Relaxed structures: Fe2ZnAl

One point defect at a time was put into Fe2ZnAl: Fe-on-Al antisite; Fe vacancy. The perfect cell has 36 atoms. Its lattice was held, and the atoms relaxed.

Fe2ZnAl (I4/mmm), spin-polarized, relaxed in r2SCAN:
{"group": "I4/mmm", "cell": {"a": 3.633, "c": 7.713}, "sites": [["Al", "2b", 0, 0, 0.5], ["Fe", "4d", 0, 0.5, 0.25], ["Zn", "2a", 0, 0, 0]]}

A neutral Fe-on-Al antisite in Fe2ZnAl (I4/mmm), 36-atom cell, spin-polarized, relaxed in r2SCAN:
{"group": "I4/mmm", "cell": {"a": 10.898, "c": 7.713}, "sites": [["Al", "8h", 0.168, 0.168, 0], ["Al", "8j", 0, 0.334, 0.5], ["Fe", "2b", 0, 0, 0.5], ["Fe", "4d", 0, 0.5, 0.25], ["Fe", "16k", 0.1668, 0.3332, 0.25], ["Fe", "16n", 0, 0.1647, 0.2519], ["Zn", "2a", 0, 0, 0], ["Zn", "8h", 0.1649, 0.1649, 0.5], ["Zn", "8i", 0, 0.3326, 0]]}

A neutral Fe-on-Al antisite in Fe2ZnAl (I4/mmm), 36-atom cell, spin-polarized, relaxed in PBEsol:
{"group": "I4/mmm", "cell": {"a": 10.861, "c": 7.393}, "sites": [["Al", "8h", 0.1675, 0.1675, 0], ["Al", "8j", 0, 0.3336, 0.5], ["Fe", "2b", 0, 0, 0.5], ["Fe", "4d", 0, 0.5, 0.25], ["Fe", "16k", 0.1665, 0.3335, 0.25], ["Fe", "16n", 0, 0.1646, 0.2519], ["Zn", "2a", 0, 0, 0], ["Zn", "8h", 0.1643, 0.1643, 0.5], ["Zn", "8i", 0, 0.3324, 0]]}

A neutral Fe vacancy in Fe2ZnAl (I4/mmm), 36-atom cell, spin-polarized, relaxed in r2SCAN:
{"group": "I-4m2", "cell": {"a": 10.898, "c": 7.713}, "sites": [["Al", "2b", 0, 0, 0.5], ["Al", "8g", 0.1659, 0.1659, 0], ["Al", "8i", 0, 0.3357, 0.5059], ["Fe", "2c", 0, 0.5, 0.25], ["Fe", "8h", 0.1651, 0.3349, 0.25], ["Fe", "8h", 0.1697, 0.3303, 0.75], ["Fe", "8i", 0, 0.1664, 0.7494], ["Fe", "8i", 0, 0.1664, 0.251], ["Zn", "2a", 0, 0, 0], ["Zn", "8g", 0.1663, 0.1663, 0.5], ["Zn", "8i", 0, 0.3333, 0.9949]]}

A neutral Fe vacancy in Fe2ZnAl (I4/mmm), 36-atom cell, spin-polarized, relaxed in PBEsol:
{"group": "I-4m2", "cell": {"a": 10.861, "c": 7.393}, "sites": [["Al", "2b", 0, 0, 0.5], ["Al", "8g", 0.1659, 0.1659, 0], ["Al", "8i", 0, 0.3349, 0.5072], ["Fe", "2c", 0, 0.5, 0.25], ["Fe", "8h", 0.1644, 0.3356, 0.25], ["Fe", "8h", 0.1708, 0.3292, 0.75], ["Fe", "8i", 0, 0.167, 0.7496], ["Fe", "8i", 0, 0.1672, 0.2508], ["Zn", "2a", 0, 0, 0], ["Zn", "8g", 0.1663, 0.1663, 0.5], ["Zn", "8i", 0, 0.3338, 0.9941]]}
